Crystal record: Eu3Co4Si4 (Immm)

The starting structure is that of La3Ni4Si4 (Immm), with La replaced by Eu, and Ni replaced by Co.

VASP relaxed the atoms and the lattice in PBE+U, with PBE PAW potentials (Si, Co, Eu), a 520 eV cutoff, Gaussian smearing of 0.1 eV, U = 6 eV on Eu f and 7×7×7 k-points along the computed cell's own vectors. The spins are collinear and spin–orbit coupling is left out, so no moment has an orbital part. An atom's moment is the part within a sphere round it, so the atoms' moments needn't add up to the cell's.

Computing times, on virtual CPUs of a shared server
Method | k-points | Work | Runs | Total CPU time
PBE+U (VASP) | 7×7×7 | 1 cell of 11 atoms, relaxed | 8 | 67 h
A total includes any relaxation, mostly from another method's geometry, and further runs for band edges, spin states, other properties or references, whose cells and meshes can differ.

The PBE+U formation energy is against the pure elements, each relaxed by the same method, and has no fitted corrections. In a test on known compounds, such values lay typically 0.05 eV per atom from measured enthalpies, and over 0.18 in one case of ten. It doesn't show whether the crystal is stable against other compounds.

The crystal is orthorhombic, Immm (No. 71), with a = 3.938 Å, b = 4.196 Å, c = 23.896 Å. These and the sites are of the conventional cell, and the computed one has 11 atoms.

Element | Site | Position | Spin moment in PBE+U (μB)
Si | 4j | 0, 1/2, 0.2021 | −0.01
Si | 4i | 0, 0, 0.4487 | −0.02
Co | 4i | 0, 0, 0.2488 | 0.02
Co | 4j | 0, 1/2, 0.1016 | −0.41
Eu | 4j | 1/2, 0, 0.1468 | 6.67
Eu | 2a | 0, 0, 0 | 6.66

Net spin moment of the 11-atom cell: PBE+U gives 20.38 μB
Formation energy: PBE+U gives −0.384 eV/atom
Volume: PBE+U gives 17.95 Å³ per atom

In PBE+U the state given has antiparallel spins that don't cancel, and no gap or one of under 0.1 eV. Its spins started with sizes of 2.5 μB on Co and 7 μB on Eu. The crystal was first relaxed from a start with the spin of Eu opposed to those of the 3d metals, and one other pattern of signs was then tried at that geometry. That ended with much the same moments as the first. An order that wasn't tried may lie lower. The relaxation kept the symmetry of the atoms and their starting spins. Any distortions of under 0.02 Å were then averaged out.